Relaxed structures: MnAgIn2Te4

In MnAgIn2Te4, every In atom was replaced by Ga or Tl. Each began in the structure of MnAgIn2Te4, and the atoms and the lattice relaxed within its symmetry.

MnAgIn2Te4 (I-42m), spin-polarized, relaxed in GAM (VASP):
{"group": "I-42m", "cell": {"a": 6.849, "c": 13.126}, "sites": [["Ag", "2a", 0, 0, 0], ["In", "4d", 0, 0.5, 0.25], ["Mn", "2b", 0, 0, 0.5], ["Te", "8i", 0.2424, 0.2424, 0.6185]]}

MnAgIn2Te4 (I-42m), spin-polarized, relaxed in HSE06 (our DFT code):
{"group": "I-42m", "cell": {"a": 6.712, "c": 12.531}, "sites": [["Ag", "2a", 0, 0, 0], ["In", "4d", 0, 0.5, 0.25], ["Mn", "2b", 0, 0, 0.5], ["Te", "8i", 0.2457, 0.2457, 0.6189]]}

MnAgIn2Te4 (I-42m), spin-polarized, relaxed in HSE12s (our DFT code):
{"group": "I-42m", "cell": {"a": 6.731, "c": 12.53}, "sites": [["Ag", "2a", 0, 0, 0], ["In", "4d", 0, 0.5, 0.25], ["Mn", "2b", 0, 0, 0.5], ["Te", "8i", 0.2467, 0.2467, 0.6205]]}

MnAgGa2Te4 (I-42m), spin-polarized, relaxed in r2SCAN (our DFT code):
{"group": "I-42m", "cell": {"a": 6.396, "c": 12.288}, "sites": [["Ag", "2a", 0, 0, 0], ["Ga", "4d", 0, 0.5, 0.25], ["Mn", "2b", 0, 0, 0.5], ["Te", "8i", 0.2452, 0.2452, 0.6274]]}

MnAgGa2Te4 (I-42m), spin-polarized, relaxed in HSE06 (our DFT code):
{"group": "I-42m", "cell": {"a": 6.445, "c": 12.31}, "sites": [["Ag", "2a", 0, 0, 0], ["Ga", "4d", 0, 0.5, 0.25], ["Mn", "2b", 0, 0, 0.5], ["Te", "8i", 0.2468, 0.2468, 0.6294]]}

MnAgTl2Te4 (I-42m), spin-polarized, relaxed in GAM (VASP):
{"group": "I-42m", "cell": {"a": 6.954, "c": 13.285}, "sites": [["Ag", "2a", 0, 0, 0], ["Mn", "2b", 0, 0, 0.5], ["Te", "8i", 0.2414, 0.2414, 0.6109], ["Tl", "4d", 0, 0.5, 0.25]]}

MnAgTl2Te4 (I-42m), spin-polarized, relaxed in r2SCAN (our DFT code):
{"group": "I-42m", "cell": {"a": 6.722, "c": 12.74}, "sites": [["Ag", "2a", 0, 0, 0], ["Mn", "2b", 0, 0, 0.5], ["Te", "8i", 0.2436, 0.2436, 0.6099], ["Tl", "4d", 0, 0.5, 0.25]]}

MnAgTl2Te4 (I-42m), spin-polarized, relaxed in HSE06 (our DFT code):
{"group": "I-42m", "cell": {"a": 6.761, "c": 12.723}, "sites": [["Ag", "2a", 0, 0, 0], ["Mn", "2b", 0, 0, 0.5], ["Te", "8i", 0.2455, 0.2455, 0.6137], ["Tl", "4d", 0, 0.5, 0.25]]}

MnAgTl2Te4 (I-42m), spin-polarized, relaxed in HSE12s (our DFT code):
{"group": "I-42m", "cell": {"a": 6.775, "c": 12.738}, "sites": [["Ag", "2a", 0, 0, 0], ["Mn", "2b", 0, 0, 0.5], ["Te", "8i", 0.2467, 0.2467, 0.6155], ["Tl", "4d", 0, 0.5, 0.25]]}
